Li2SbOF5 (P31)

Li2SbOF5 was derived from Li2NbOF5 (P31) by replacing Nb by Sb.

PBE: plane-wave DFT (Quantum ESPRESSO), gave the structure
HSE06@PBE: hybrid DFT (GPAW), at the PBE geometry
SevenNet-l3i5+D3(BJ): machine-learned potential, relaxed for itself
r2SCAN: meta-GGA DFT (VASP), at the PBE geometry

Computing times, on virtual CPUs of a shared server
Method | k-points | One run
PBE (Quantum ESPRESSO) | 5×5×2 | 2.7 min on 8 CPUs
r2SCAN (VASP) | 5×5×2 | not given
HSE06@PBE (GPAW) | 3×3×1 | not given
SevenNet-l3i5+D3(BJ) | n/a | 2.6 s on 1 CPU
One run is the wall time to compute the 27-atom cell from scratch, at fixed geometry with those k-points, plus any analysis of its bands, orbitals and charges, which differs between methods.

Band gap (eV): PBE gives 2.54, HSE06@PBE gives 4.43, r2SCAN gives 3.11
Formation energy (eV/atom): PBE gives −2.397, SevenNet-l3i5+D3(BJ) gives −2.501
Volume per atom (Å³): PBE gives 11.58, SevenNet-l3i5+D3(BJ) gives 10.95
Bulk modulus (GPa): SevenNet-l3i5+D3(BJ) gives 54
Harmonic-mean electron mass (m_e): PBE gives 0.857

In PBE the gap is direct; the valence edge is mainly O p.

At 0 K, SevenNet-l3i5+D3(BJ) finds no imaginary vibration at the zone centre.

Trigonal, P31 (No. 144), with a = 5.101 Å, c = 13.880 Å
Li 3a (0.0121, 0.0153, 0.4902), 3a (0.3380, 0.6887, 0.1588)
O 3a (0.0024, 0.3301, 0.4187)
F 3a (0.6820, 0.0137, 0.2508), 3a (0.3554, 0.3487, 0.5821), 3a (0.3965, 0.3329, 0.2604), 3a (0.3483, 0.0277, 0.7488), 3a (0.3584, 0.0107, 0.4160)
Sb 3a (0.6227, 0.2919, 0.0076)

Li has 4 F at 2.03 to 2.15 and 1 O at 1.90 to 1.91 Å; Sb has 5 F at 1.95 to 2.01 and 1 O at 1.85 Å.